Tetragonal Ru2CoNi2Al5 from first principles

The starting structure is that of RuAl (Pm-3m), with 2/5 of the Ru replaced by Ni and 1/5 of the Ru replaced by Co in one ordered arrangement.

r2SCAN: meta-GGA DFT (our DFT code), gave the structure
HSE06: hybrid DFT (our DFT code), at the r2SCAN geometry
PBEsol: plane-wave DFT (our DFT code), relaxed for itself
MACE-MPA-0: machine-learned potential, relaxed for itself

Computing times, on virtual CPUs of a shared AMD EPYC server
Method | k-points | One run
r2SCAN (our DFT code) | 10×10×2 | 66 s on 1 CPU
r2SCAN (VASP) | 10×10×2 | not given
PBEsol (our DFT code) | 10×10×2 | 28 s on 1 CPU
r2SCAN+rVV10 (our DFT code) | 10×10×2 | 70 s on 2 CPUs
OFR2 (VASP) | 10×10×2 | not given
HSE06 (our DFT code) | 10×10×2 | 78 s on 4 CPUs
HSEsol (our DFT code) | 10×10×2 | 68 s on 4 CPUs
MACE-MPA-0 | n/a | under 1 s on 1 CPU
One run is the wall time to compute the 10-atom cell from scratch, at fixed geometry with those k-points, plus any analysis of its bands, orbitals and charges, which differs between methods.

The properties listed below are for a state with no moment on Co or Ni. HSE06 tends to make a metal's bands too wide and its moments too large, so a GGA is often nearer to measurement. The density of states is a broadened average over interpolated bands, and can be 20% or more from the value at the Fermi level itself.

The crystal is tetragonal (P4mm). Its primitive cell in fractional coordinates:
a, b, c = 2.948, 2.948, 14.189 Å; α, β, γ = 90°, 90°, 90°
Al 0 0 0.9962
Al 0 0 0.2
Al 0 0 0.4005
Al 0 0 0.6022
Al 0 0 0.8012
Co 0.5 0.5 0.8946
Ni 0.5 0.5 0.3004
Ni 0.5 0.5 0.704
Ru 0.5 0.5 0.0989
Ru 0.5 0.5 0.5018

At 0 K, PBEsol finds no imaginary vibration at the zone centre.

Property | Method and value
Formation energy (eV/atom) | r2SCAN gives −0.688, PBEsol gives −0.664, MACE-MPA-0 gives −0.664
Volume per atom (Å³) | r2SCAN gives 12.33, PBEsol gives 12.28, MACE-MPA-0 gives 12.64
Bulk modulus (GPa) | PBEsol gives 191, MACE-MPA-0 gives 176
Density of states at E_F (states/eV per atom) | r2SCAN gives 0.36, HSE06 gives 0.23, PBEsol gives 0.40
Shear modulus (GPa) | PBEsol gives 110, MACE-MPA-0 gives 101
Debye temperature from elasticity (K) | PBEsol gives 572, MACE-MPA-0 gives 549
Highest phonon at Γ (cm⁻¹) | PBEsol gives 394, MACE-MPA-0 gives 360

It has no band gap in r2SCAN. It has none in HSE06 or HSEsol either.